Relaxed structures: Ca2CuGe2

In Ca2CuGe2, every Cu atom was replaced by Ni, Ag or Au. Each began in the structure of Ca2CuGe2, and the atoms and the lattice relaxed within its symmetry.

Ca2NiGe2 (C2/m), relaxed in PBEsol (VASP):
{"group": "C2/m", "cell": {"a": 10.566, "b": 4.251, "c": 10.245, "beta": 118.81}, "sites": [["Ca", "4i", 0.0018, 0, 0.3307], ["Ca", "4i", 0.1881, 0, 0.1084], ["Ge", "4i", 0.0074, 0.5, 0.8767], ["Ge", "4i", 0.1594, 0.5, 0.5606], ["Ni", "4i", 0.2234, 0.5, 0.3584]]}

Ca2AgGe2 (C2/m), relaxed in PBEsol (VASP):
{"group": "C2/m", "cell": {"a": 10.742, "b": 4.45, "c": 10.542, "beta": 118.02}, "sites": [["Ag", "4i", 0.2257, 0.5, 0.3508], ["Ca", "4i", 0.0124, 0, 0.3286], ["Ca", "4i", 0.1861, 0, 0.1057], ["Ge", "4i", 0.0201, 0.5, 0.8894], ["Ge", "4i", 0.1324, 0.5, 0.5622]]}

Ca2AuGe2 (C2/m), relaxed in PBEsol (VASP):
{"group": "C2/m", "cell": {"a": 10.616, "b": 4.438, "c": 10.589, "beta": 118.1}, "sites": [["Au", "4i", 0.2298, 0.5, 0.3403], ["Ca", "4i", 0.0166, 0, 0.3291], ["Ca", "4i", 0.1888, 0, 0.1086], ["Ge", "4i", 0.02, 0.5, 0.8907], ["Ge", "4i", 0.1358, 0.5, 0.5549]]}

Ca2AgGe2 (C2/m), held on the lattice of Ca2CuGe2, relaxed in r2SCAN (VASP):
{"group": "C2/m", "cell": {"a": 10.57, "b": 4.352, "c": 10.55, "beta": 118.79}, "sites": [["Ag", "4i", 0.2246, 0.5, 0.3486], ["Ca", "4i", 0.0115, 0, 0.327], ["Ca", "4i", 0.1878, 0, 0.1067], ["Ge", "4i", 0.0224, 0.5, 0.8927], ["Ge", "4i", 0.1315, 0.5, 0.5622]]}

Ca2AgGe2 (C2/m), held on the lattice of Ca2CuGe2, relaxed in PBEsol (VASP):
{"group": "C2/m", "cell": {"a": 10.474, "b": 4.319, "c": 10.422, "beta": 118.63}, "sites": [["Ag", "4i", 0.2231, 0.5, 0.35], ["Ca", "4i", 0.0085, 0, 0.326], ["Ca", "4i", 0.1871, 0, 0.1068], ["Ge", "4i", 0.0232, 0.5, 0.8917], ["Ge", "4i", 0.1332, 0.5, 0.5619]]}
